Computed properties of Cu2OSe (P-4m2)

The starting structure is that of CuO (C2/c), with half of the O replaced by Se in one ordered arrangement.

We optimised the atoms and lattice with plane-wave PBE in VASP, keeping the symmetry. For comparison we relaxed it with the machine-learned potential MACE-MPA-0 and rSCAN (VASP).

Computing times, on virtual CPUs of a shared server
Method | k-points | One run
PBE (VASP) | 11×11×6 | 83 s on 1 CPU
rSCAN (VASP) | 11×11×6 | 3.4 min on 4 CPUs
MACE-MPA-0 | n/a | under 1 s on 1 CPU
One run is the wall time to compute the 4-atom cell from scratch, at fixed geometry with those k-points, plus any analysis of its bands, orbitals and charges, which differs between methods.

The density of states is a broadened average over interpolated bands, and can be 20% or more from the value at the Fermi level itself. The k-mesh alone can make changes of about 3% in the density of states, so its trend here is hardly resolved.

Property | Method and value
Formation energy (eV/atom) | PBE gives −0.290, MACE-MPA-0 gives −0.342, rSCAN gives −0.359
Bulk modulus (GPa) | PBE gives 92, MACE-MPA-0 gives 76
Density of states within 0.4 eV of E_F (states/eV per atom) | PBE gives 0.42, rSCAN gives 0.40
Shear modulus (GPa) | PBE gives 10, MACE-MPA-0 gives 9

At 0 K, PBE finds no imaginary vibration at the zone centre.

data_Cu2OSe
_symmetry_space_group_name_H-M 'P-4m2'
_symmetry_Int_Tables_number 115
_cell_length_a 3.252
_cell_length_b 3.252
_cell_length_c 5.887
_cell_angle_alpha 90
_cell_angle_beta 90
_cell_angle_gamma 90
loop_
_atom_site_label
_atom_site_fract_x
_atom_site_fract_y
_atom_site_fract_z
O1 0.5 0.5 0.5
Cu1 0.5 0 0.3013
Se1 0.5 0.5 0